ZrTiCu2 (P4/mmm)

The starting structure is that of CuZr (Pm-3m), with half of the Zr replaced by Ti in one ordered arrangement.

We optimised the atoms and lattice with plane-wave PBE in Quantum ESPRESSO, keeping the symmetry. For comparison we relaxed it with the machine-learned potential MACE-MPA-0.

Computing times, on virtual CPUs of a shared server
Method | k-points | One run
PBE (Quantum ESPRESSO) | 13×13×6 | 2.3 min on 8 CPUs
MACE-MPA-0 | n/a | under 1 s on 1 CPU
One run is the wall time to compute the 4-atom cell from scratch, at fixed geometry with those k-points, plus any analysis of its bands, orbitals and charges, which differs between methods.

The density of states is a broadened average over interpolated bands, and can be 20% or more from the value at the Fermi level itself. The Fermi velocity is from interpolated bands, which at times puts it 10 to 20% too low. Bulk ZrTiCu2 was computed with parallel spins. At its relaxed geometry under PBE, the lower of two antiparallel starts ends within 15 meV per magnetic atom, so the true order is left open.

data_ZrTiCu2
_symmetry_space_group_name_H-M 'P4/mmm'
_symmetry_Int_Tables_number 123
_cell_length_a 3.132
_cell_length_b 3.132
_cell_length_c 6.506
_cell_angle_alpha 90
_cell_angle_beta 90
_cell_angle_gamma 90
loop_
_atom_site_label
_atom_site_fract_x
_atom_site_fract_y
_atom_site_fract_z
Ti1 0.5 0.5 0
Cu1 0 0 0.2156
Zr1 0.5 0.5 0.5

At 0 K, MACE-MPA-0 finds it unstable, with imaginary vibration in a supercell of 16 atoms (down to 73i cm⁻¹).

Formation energy (eV/atom): PBE gives −0.097, MACE-MPA-0 gives −0.094
Spin moment per atom (μB): PBE gives 0.23
Volume per atom (Å³): PBE gives 15.96, MACE-MPA-0 gives 16.11
Bulk modulus (GPa): MACE-MPA-0 gives 106
Density of states at E_F (states/eV per atom): PBE gives 1.21
Mean Fermi velocity (10⁵ m/s): PBE gives 2.3

It has no band gap in PBE, and the states at the Fermi level are mainly Zr d and Ti d. Local-orbital PBEsol in the program SIESTA disagrees on the spin moment per atom, giving 0.01 μB.